Relaxed structures: W2Se3Te

One point defect at a time was put into W2Se3Te: Te-on-Se antisite (site 1 of 3); W vacancy (site 1 of 3); W vacancy (site 3 of 3). The perfect cell has 36 atoms. Its lattice was held, and the atoms relaxed.

A neutral Te-on-Se antisite (site 1 of 3) in W2Se3Te (P-6m2), 36-atom cell, relaxed in r2SCAN+rVV10:
{"group": "P31m", "cell": {"a": 5.81, "c": 26.869}, "sites": [["Se", "1a", 0, 0, 0.3055], ["Se", "1a", 0, 0, 0.6952], ["Se", "1a", 0, 0, 0.8176], ["Se", "2b", "1/3", "2/3", 0.1843], ["Se", "2b", "1/3", "2/3", 0.3076], ["Se", "2b", "1/3", "2/3", 0.6952], ["Se", "2b", "1/3", "2/3", 0.8177], ["Se", "3c", 0, 0.3329, 0.9365], ["Se", "3c", 0, 0.3345, 0.059], ["Te", "1a", 0, 0, 0.1765], ["Te", "3c", 0, 0.3332, 0.4313], ["Te", "3c", 0, 0.3334, 0.5707], ["W", "1a", 0, 0, 0.501], ["W", "1a", 0, 0, 0.998], ["W", "2b", "1/3", "2/3", 0.501], ["W", "2b", "1/3", "2/3", 0.9977], ["W", "3c", 0, 0.3333, 0.7564], ["W", "3c", 0, 0.3395, 0.2458]]}

A neutral Te-on-Se antisite (site 1 of 3) in W2Se3Te (P-6m2), 36-atom cell, relaxed in rVV10:
{"group": "P31m", "cell": {"a": 5.904, "c": 26.891}, "sites": [["Se", "1a", 0, 0, 0.3062], ["Se", "1a", 0, 0, 0.6944], ["Se", "1a", 0, 0, 0.8189], ["Se", "2b", "1/3", "2/3", 0.1829], ["Se", "2b", "1/3", "2/3", 0.3084], ["Se", "2b", "1/3", "2/3", 0.6944], ["Se", "2b", "1/3", "2/3", 0.819], ["Se", "3c", 0, 0.3329, 0.9355], ["Se", "3c", 0, 0.3347, 0.0601], ["Te", "1a", 0, 0, 0.1752], ["Te", "3c", 0, 0.3331, 0.4301], ["Te", "3c", 0, 0.3334, 0.5719], ["W", "1a", 0, 0, 0.5011], ["W", "1a", 0, 0, 0.998], ["W", "2b", "1/3", "2/3", 0.501], ["W", "2b", "1/3", "2/3", 0.9977], ["W", "3c", 0, 0.3333, 0.7567], ["W", "3c", 0, 0.3398, 0.2455]]}

A neutral W vacancy (site 1 of 3) in W2Se3Te (P-6m2), 36-atom cell, spin-polarized, relaxed in r2SCAN+rVV10:
{"group": "P-62m", "cell": {"a": 5.81, "c": 26.869}, "sites": [["Se", "2e", 0, 0, 0.1805], ["Se", "2e", 0, 0, 0.303], ["Se", "4h", "1/3", "2/3", 0.1804], ["Se", "4h", "1/3", "2/3", 0.3031], ["Se", "6i", 0, 0.3449, 0.0607], ["Te", "6i", 0, 0.3333, 0.4301], ["W", "1b", 0, 0, 0.5], ["W", "2c", "1/3", "2/3", 0], ["W", "2d", "1/3", "2/3", 0.5], ["W", "6i", 0, 0.3337, 0.2418]]}

A neutral W vacancy (site 1 of 3) in W2Se3Te (P-6m2), 36-atom cell, spin-polarized, relaxed in rVV10:
{"group": "P-62m", "cell": {"a": 5.904, "c": 26.891}, "sites": [["Se", "2e", 0, 0, 0.1794], ["Se", "2e", 0, 0, 0.304], ["Se", "4h", "1/3", "2/3", 0.1793], ["Se", "4h", "1/3", "2/3", 0.3042], ["Se", "6i", 0, 0.3422, 0.0616], ["Te", "6i", 0, 0.3333, 0.429], ["W", "1b", 0, 0, 0.5], ["W", "2c", "1/3", "2/3", 0], ["W", "2d", "1/3", "2/3", 0.5], ["W", "6i", 0, 0.3339, 0.2418]]}

A neutral W vacancy (site 3 of 3) in W2Se3Te (P-6m2), 36-atom cell, spin-polarized, relaxed in r2SCAN+rVV10:
{"group": "P31m", "cell": {"a": 5.81, "c": 26.869}, "sites": [["Se", "1a", 0, 0, 0.0629], ["Se", "1a", 0, 0, 0.9404], ["Se", "2b", "1/3", "2/3", 0.063], ["Se", "2b", "1/3", "2/3", 0.9403], ["Se", "3c", 0, 0.6529, 0.183], ["Se", "3c", 0, 0.6534, 0.3045], ["Se", "3c", 0, "2/3", 0.8184], ["Se", "3c", 0, 0.6667, 0.6958], ["Te", "1a", 0, 0, 0.4278], ["Te", "1a", 0, 0, 0.5675], ["Te", "2b", "1/3", "2/3", 0.4277], ["Te", "2b", "1/3", "2/3", 0.5677], ["W", "1a", 0, 0, 0.7571], ["W", "2b", "1/3", "2/3", 0.2437], ["W", "2b", "1/3", "2/3", 0.7571], ["W", "3c", 0, 0.6663, 0.4977], ["W", "3c", 0, 0.6664, 0.0016]]}

A neutral W vacancy (site 3 of 3) in W2Se3Te (P-6m2), 36-atom cell, spin-polarized, relaxed in rVV10 (doubtful):
{"group": "P31m", "cell": {"a": 5.904, "c": 26.891}, "sites": [["Se", "1a", 0, 0, 0.0633], ["Se", "1a", 0, 0, 0.9387], ["Se", "2b", "1/3", "2/3", 0.0633], ["Se", "2b", "1/3", "2/3", 0.9386], ["Se", "3c", 0, 0.6568, 0.1816], ["Se", "3c", 0, 0.6584, 0.3048], ["Se", "3c", 0, 0.6667, 0.8197], ["Se", "3c", 0, 0.6667, 0.695], ["Te", "1a", 0, 0, 0.4274], ["Te", "1a", 0, 0, 0.5696], ["Te", "2b", "1/3", "2/3", 0.4274], ["Te", "2b", "1/3", "2/3", 0.5697], ["W", "1a", 0, 0, 0.7574], ["W", "2b", "1/3", "2/3", 0.2434], ["W", "2b", "1/3", "2/3", 0.7574], ["W", "3c", 0, 0.6662, 0.0009], ["W", "3c", 0, 0.6662, 0.4986]]}
